TiTaNbN3 (Pmm2)

The starting structure is that of NbN (P-6m2), with 1/3 of the Nb replaced by Ti and 1/3 of the Nb replaced by Ta in one ordered arrangement.

PBEsol: plane-wave DFT (VASP), gave the structure
PET-MAD-S 1.6: machine-learned potential, relaxed for itself

Computing times, on virtual CPUs of a shared server
Method | k-points | One run
PBEsol (VASP) | 11×4×7 | 3.9 min on 2 CPUs
TPSS (VASP) | 11×4×7 | 3.6 min on 6 CPUs
PET-MAD-S 1.6 | n/a | under 1 s on 1 CPU
One run is the wall time to compute the 12-atom cell from scratch, at fixed geometry with those k-points, plus any analysis of its bands, orbitals and charges, which differs between methods.

The density of states is a broadened average over interpolated bands, and can be 20% or more from the value at the Fermi level itself. The k-mesh alone can make changes of about 3% in the density of states, so its trend here is hardly resolved.

The crystal is orthorhombic (Pmm2). Its primitive cell in POSCAR format:
TiTaNbN3
1.0
0 0 -2.9096
0 8.4116 0
5.0446 0 0
N Ti Nb Ta
6 2 2 2
Direct
0 0.669 0.3348
0 0 0.3354
0 0.331 0.3348
0.5 0.6685 0.8323
0.5 0 0.8328
0.5 0.3315 0.8323
0 0.8366 0.6697
0 0.1634 0.6697
0.5 0.5 0.1652
0 0.5 0.6678
0.5 0.8341 0.1627
0.5 0.1659 0.1627

Method | Formation energy (eV/atom) | Volume per atom (Å³) | Bulk modulus (GPa) | Density of states within 0.4 eV of E_F (states/eV per atom)
PBEsol | −1.446 | 10.29 | n/a | 0.43
PET-MAD-S 1.6 | −1.538 | 10.45 | 271 | n/a

It has no band gap in PBEsol, and the states at the Fermi level are mainly Ti d and Ta d.

At 0 K, PET-MAD-S 1.6 finds no imaginary vibration in a supercell of 48 atoms.